MnCr2VO8 (C2/m)

The starting structure is that of CrVO4 (C2/m), with the V on one of its sites replaced by Mn.

VASP relaxed the atoms and the lattice in PBE+U, with PBE PAW potentials (O, V_pv, Cr_pv, Mn_pv), a 520 eV cutoff, Gaussian smearing of 0.05 eV, U = 3.25 eV on V d, U = 3.7 eV on Cr d, U = 3.9 eV on Mn d and 4×4×4 k-points along the computed cell's own vectors. r2SCAN was run once at that geometry, with no U, from the same starting spins. Its potential for Cr has the 3p shell in the core. The spins are collinear and spin–orbit coupling is left out, so no moment has an orbital part. An atom's moment is the part within a sphere round it, so the atoms' moments needn't add up to the cell's. In a test, such moments on V to Ni lay typically 0.2 to 0.4 μB from measured ordered moments. In a test, a search of spin orders like the one below ended with antiparallel spins for three in four known antiferromagnets, and with parallel ones for seven in eight ferromagnets.

Computing times, on virtual CPUs of a shared Intel Xeon server
Method | k-points | Work | Runs | Total CPU time
PBE+U (VASP) | 4×4×4 | 1 cell of 24 atoms, relaxed | 5 | 3.7 h
r2SCAN (VASP) | 4×4×4 | 1 cell of 24 atoms, fixed geometry | 1 | 97 min
A total includes any relaxation, mostly from another method's geometry, and further runs for band edges, spin states, other properties or references, whose cells and meshes can differ.

The PBE+U formation energy is against the pure elements, each relaxed by the same method but with no U on V, Cr or Mn. It includes the fitted corrections of Wang et al. (2021) that the Materials Project uses: −0.687 eV for each O, −1.700 eV for each V, −1.999 eV for each Cr and −1.668 eV for each Mn. In a test on known compounds, such values lay typically 0.05 eV per atom from measured enthalpies, and over 0.18 in one case of ten. It doesn't show whether the crystal is stable against other compounds.

The crystal is monoclinic (C2/m). Its 24-atom cell in JSON:
{"lattice_angstrom": [[4.9804, -4.4922, 0.0487], [4.9804, 4.4922, 0.0487], [-2.0306, 0.0, 6.5699]], "species": ["O", "O", "O", "O", "O", "O", "O", "O", "O", "O", "O", "O", "O", "O", "O", "O", "V", "V", "Cr", "Cr", "Cr", "Cr", "Mn", "Mn"], "fractional": [[0.5273, 0.206, 0.9771], [0.794, 0.4727, 0.0229], [0.4727, 0.794, 0.0229], [0.206, 0.5273, 0.9771], [0.7983, 0.1058, 0.6951], [0.8942, 0.2017, 0.3049], [0.2017, 0.8942, 0.3049], [0.1058, 0.7983, 0.6951], [0.8617, 0.8617, 0.9566], [0.1383, 0.1383, 0.0434], [0.212, 0.212, 0.647], [0.788, 0.788, 0.353], [0.4977, 0.7939, 0.6258], [0.5023, 0.2061, 0.3742], [0.2061, 0.5023, 0.3742], [0.7939, 0.4977, 0.6258], [0.7236, 0.7236, 0.0948], [0.2764, 0.2764, 0.9052], [0.2038, 0.2038, 0.3661], [0.7962, 0.7962, 0.6339], [0.1799, 0.8201, 0.0], [0.8201, 0.1799, 0.0], [0.2581, 0.7419, 0.5], [0.7419, 0.2581, 0.5]]}

Spin moments in μB, in the same order of atoms:
PBE+U: −0.05 −0.05 −0.05 −0.05 −0.09 −0.09 −0.09 −0.09 −0.05 −0.05 −0.04 −0.04 −0.12 −0.12 −0.12 −0.12 0.17 0.17 2.89 2.89 2.89 2.89 2.40 2.40
r2SCAN: −0.03 −0.03 −0.03 −0.03 −0.02 −0.02 −0.02 −0.02 −0.03 −0.03 −0.02 −0.02 0.00 0.00 0.00 0.00 0.19 0.19 2.79 2.79 2.80 2.80 2.10 2.10

Property | Method and value
Net spin moment of the 24-atom cell | PBE+U gives 16.00 μB, r2SCAN gives 16.00 μB
Formation energy | PBE+U gives −2.000 eV/atom
Volume | PBE+U gives 12.29 Å³ per atom

In PBE+U the state given has parallel spins, and a gap at the computed k-points. Its spins started with sizes of 3 μB on V, 4 μB on Cr and 5 μB on Mn. The crystal was first relaxed from a start with parallel spins, and two other patterns of signs were then tried at that geometry. The first state is the one given. The nearest other had antiparallel spins that don't cancel, with a net moment of 4.00 μB for this cell, and lay 24 meV per atom of Cr or Mn above it. An order that wasn't tried may lie lower. The relaxation kept the symmetry of the atoms and their starting spins. Any distortions of under 0.02 Å were then averaged out.